Crystal record: BeSiP2 (Pna21)

This crystal was modelled from BeSiN2 (Pna21) by replacing N by P.

The geometry is from HSE06 (our DFT code, 420 eV cutoff) under symmetry constraints. Single-point runs followed with GLLB-SC (GPAW). Values from r2SCAN (our DFT code) and the machine-learned potential SevenNet-0 follow a separate relaxation.

Computing times, on virtual CPUs of a shared AMD EPYC server
Method | k-points | One run
HSE06 (our DFT code) | 4×4×5 | 98 s on 2 CPUs
r2SCAN (our DFT code) | 4×4×5 | 58 s on 1 CPU
GLLB-SC (GPAW) | 4×4×5 | not given
HISS (our DFT code) | 3×3×3 | 87 s on 1 CPU
SevenNet-0 | n/a | under 1 s on 1 CPU
One run is the wall time to compute the 16-atom cell from scratch, at fixed geometry with those k-points, plus any analysis of its bands, orbitals and charges, which differs between methods. Semilocal runs correct the energies, forces and stresses of HISS (our DFT code) for a coarse k-mesh, and a single run's time leaves them out.

The formation energy's elemental references include orthorhombic P.

Property | HSE06 | r2SCAN | SevenNet-0 | GLLB-SC
Band gap (eV) | 1.86 | 1.46 | n/a | 1.99
Formation energy (eV/atom) | −0.444 | −0.442 | −0.397 | n/a
Volume per atom (Å³) | 16.59 | 16.71 | 16.82 | n/a
Bulk modulus (GPa) | n/a | n/a | 88 | n/a
Harmonic-mean electron mass (m_e) | n/a | 0.344 | n/a | 0.348
Harmonic-mean hole mass (m_e) | n/a | 0.39 | n/a | 0.41

In HSE06 the gap is indirect.

At 0 K, HSE06 finds no imaginary vibration at the zone centre.

The crystal is orthorhombic (Pna21). Its primitive cell in POSCAR format:
BeSiP2
1.0
6.2142 0 0
0 7.1917 0
0 0 5.9386
Be P Si
4 8 4
Direct
0.0855 0.1245 0.0013
0.9145 0.8755 0.5013
0.4145 0.6245 0.5013
0.5855 0.3755 0.0013
0.0795 0.1176 0.3677
0.9205 0.8824 0.8677
0.4205 0.6176 0.8677
0.5795 0.3824 0.3677
0.0859 0.6327 0.3822
0.9141 0.3673 0.8822
0.4141 0.1327 0.8822
0.5859 0.8673 0.3822
0.082 0.6255 0.0007
0.918 0.3745 0.5007
0.418 0.1255 0.5007
0.582 0.8745 0.0007

Be has 4 P at 2.16 to 2.18 Å; Si has 4 P at 2.24 to 2.27 Å.